Crystal record: TaMo3ReS10 (Cm)

The starting structure is that of MoS2 (R3m), with 1/5 of the Mo replaced by Ta and 1/5 of the Mo replaced by Re in one ordered arrangement.

Method
Structure relaxed by r2SCAN+D3(BJ) in our DFT code. Also run on that structure: the hybrid HSE06+D3(BJ) (our DFT code). Relaxed separately: rVV10 (our DFT code).

Computing times, on virtual CPUs of a shared AMD EPYC server
Method | k-points | One run
r2SCAN+D3(BJ) (our DFT code) | 8×8×8 | 3.3 min on 4 CPUs
r2SCAN+D3(BJ) (VASP) | 8×8×8 | not given
rVV10 (our DFT code) | 8×8×8 | 2.7 min on 2 CPUs
r2SCAN+rVV10 (our DFT code) | 8×8×8 | 2.5 min on 2 CPUs
HSE06+D3(BJ) (our DFT code) | 5×5×5 | 84 s on 6 CPUs
HSE12s (our DFT code) | 5×5×5 | 96 s on 6 CPUs
One run is the wall time to compute the 15-atom cell from scratch, at fixed geometry with those k-points, plus any analysis of its bands, orbitals and charges, which differs between methods. Semilocal runs correct the energies, forces and stresses of HSE06+D3(BJ) (our DFT code) and HSE12s (our DFT code) for a coarse k-mesh, and a single run's time leaves them out.

Spin-orbit coupling is left out of the properties listed below, though the crystal holds Re. The formation energy's elemental references include the S8 molecule. The HSE06+D3(BJ) k-mesh is coarse, which can put its gap about 0.05 eV off.

Structure
The crystal is monoclinic (Cm). Its primitive cell in extended XYZ format, in Å:
15
Lattice="0 -3.192 0 -6.2239 1.596 -0.0576 -1.9619 1.596 -13.6272" pbc="T T T"
S -6.411 0 -12.112
S -3.267 1.596 -11.625
S -5.991 1.596 -9.433
S -2.885 0 -8.908
S -5.58 0 -6.619
S -2.454 -1.596 -6.105
S -5.199 1.596 -3.887
S -2.048 0 -3.391
S -4.841 0 -1.142
S -1.64 -1.596 -0.668
Mo -1.603 0 -10.966
Mo -6.995 1.596 -5.478
Mo -6.605 0 -2.756
Ta -1.18 -1.596 -8.173
Re -1.97 1.596 -13.608

Properties
Band gap (eV): r2SCAN+D3(BJ) gives 0.13, HSE06+D3(BJ) gives 0.54, rVV10 gives 0.04
Formation energy (eV/atom): r2SCAN+D3(BJ) gives −1.040, rVV10 gives −0.937
Volume per atom (Å³): r2SCAN+D3(BJ) gives 18.02, rVV10 gives 18.63
Bulk modulus (GPa): rVV10 gives 56
Harmonic-mean electron mass (m_e): HSE06+D3(BJ) gives 1.242
Harmonic-mean hole mass (m_e): HSE06+D3(BJ) gives 1.19

Stability
At 0 K, the machine-learned potential PET-MAD-S 1.6+D3(BJ) finds no imaginary vibration in a supercell of 30 atoms.